Relaxed structures: ScCu2O4

One point defect at a time was put into ScCu2O4: Cu vacancy; H interstitial. The perfect cell has 28 atoms. Its lattice was held, and the atoms relaxed.

ScCu2O4 (I41/a), spin-polarized, relaxed in r2SCAN:
{"group": "I4_1/a", "origin": 2, "cell": {"a": 5.43, "c": 9.354}, "sites": [["Cu", "8c", 0, 0, 0], ["O", "16f", 0.1536, 0.0545, 0.8217], ["Sc", "4b", 0, 0.25, 0.625]]}

A neutral Cu vacancy in ScCu2O4 (I41/a), 28-atom cell, spin-polarized, relaxed in r2SCAN:
27
Lattice="-2.7152 2.7152 4.677 2.7152 -2.7152 4.677 5.4305 5.4305 0" pbc="T T T"
Sc 2.636 2.64 0.041
Cu 5.42 4.227 1.166
O 1.862 1.9 1.905
O 3.856 3.63 1.862
Sc 2.746 0.022 2.353
O 6.269 4.388 2.813
O -0.948 1.018 2.98
Cu -1.358 2.715 3.508
Cu 1.421 2.671 3.486
Cu 4.073 2.715 3.508
Cu 6.724 2.76 3.53
O 3.663 -1.018 4.036
O 1.877 1.042 4.202
O 3.498 4.334 4.213
O 1.841 6.587 4.224
Sc 5.399 5.408 4.662
O 1.115 3.501 5.142
O 6.284 3.531 5.111
O 4.289 1.8 5.154
O -1.081 1.98 5.193
Cu 2.726 1.203 5.849
Cu 2.715 4.073 5.846
O 1.081 0.735 6.499
O 4.316 4.645 6.551
Sc 5.51 2.791 6.974
O 3.589 1.558 7.468
O 1.932 3.812 7.48

A neutral Cu vacancy in ScCu2O4 (I41/a), 28-atom cell, spin-polarized, relaxed in PBEsol (doubtful):
27
Lattice="-2.7073 2.7073 4.6575 2.7073 -2.7073 4.6575 5.4146 5.4146 0" pbc="T T T"
Sc 2.634 2.619 0.038
Cu 5.403 4.198 1.172
O 1.853 1.888 1.875
O 3.827 3.603 1.863
Sc 2.729 0.022 2.336
O 6.255 4.383 2.815
O -0.944 1.002 2.984
Cu -1.354 2.707 3.493
Cu 1.408 2.666 3.46
Cu 4.061 2.707 3.493
Cu 6.714 2.748 3.526
O 3.651 -1.002 4.003
O 1.867 1.032 4.171
O 3.504 4.315 4.185
O 1.826 6.542 4.21
Sc 5.393 5.393 4.651
O 4.295 1.811 5.124
O 1.1 3.491 5.118
O 6.268 3.526 5.111
O -1.076 1.969 5.18
Cu 2.718 1.217 5.814
Cu 2.707 4.061 5.822
O 1.076 0.739 6.464
O 4.314 4.63 6.525
Sc 5.488 2.796 6.948
O 3.589 1.58 7.434
O 1.91 3.807 7.459

A neutral H interstitial in ScCu2O4 (I41/a), 28-atom cell, spin-polarized, relaxed in r2SCAN:
29
Lattice="-2.7152 2.7152 4.677 2.7152 -2.7152 4.677 5.4305 5.4305 0" pbc="T T T"
Cu 0.055 1.321 1.13
O 1.741 1.807 1.727
O 3.798 3.53 1.771
Sc 2.695 -0.051 2.504
O -0.774 1.035 2.784
O 6.292 4.35 2.841
Cu 1.459 2.724 3.324
Cu 4.095 2.722 3.432
O 3.576 -1.078 4.146
O 1.898 1.062 4.145
O 3.58 4.36 4.107
O 1.926 6.464 4.112
Sc 0.031 -0.017 4.643
O 1.017 3.55 5.017
O -0.915 1.899 5.137
O 4.388 1.907 5.095
H 0.265 2.874 5.082
O 6.55 3.52 5.144
Cu 2.743 1.381 5.779
Cu 2.751 4.053 5.807
Cu 2.78 6.782 5.797
O 1.111 0.861 6.468
O 4.432 4.611 6.466
Sc 5.481 2.723 6.965
O 3.588 1.705 7.397
O 1.867 3.769 7.475
Cu 1.392 -0.017 8.114
Cu 4.116 5.406 8.146
Sc 2.731 2.774 9.263

A neutral H interstitial in ScCu2O4 (I41/a), 28-atom cell, spin-polarized, relaxed in PBEsol:
29
Lattice="-2.7073 2.7073 4.6575 2.7073 -2.7073 4.6575 5.4146 5.4146 0" pbc="T T T"
Cu 0.057 1.326 1.129
O 1.751 1.813 1.732
O 3.8 3.529 1.749
Sc 2.709 -0.033 2.498
O -0.785 1.033 2.779
O 6.28 4.355 2.816
Cu 1.46 2.712 3.333
Cu 4.095 2.712 3.42
O 3.586 -1.069 4.129
O 1.889 1.053 4.128
O 3.569 4.359 4.085
O 1.93 6.452 4.088
Sc 5.44 5.384 4.614
O 0.991 3.525 5.011
O -0.906 1.9 5.1
O 4.39 1.89 5.091
H 0.202 2.826 5.056
O 6.519 3.526 5.12
Cu 2.736 1.372 5.769
Cu 2.736 4.032 5.772
Cu 2.778 6.772 5.764
O 1.078 0.861 6.439
O 4.412 4.59 6.429
Sc 5.464 2.71 6.924
O 3.592 1.693 7.391
O 1.876 3.74 7.45
Cu 1.375 -0.013 8.071
Cu 4.101 5.399 8.104
Sc 2.739 2.77 9.231
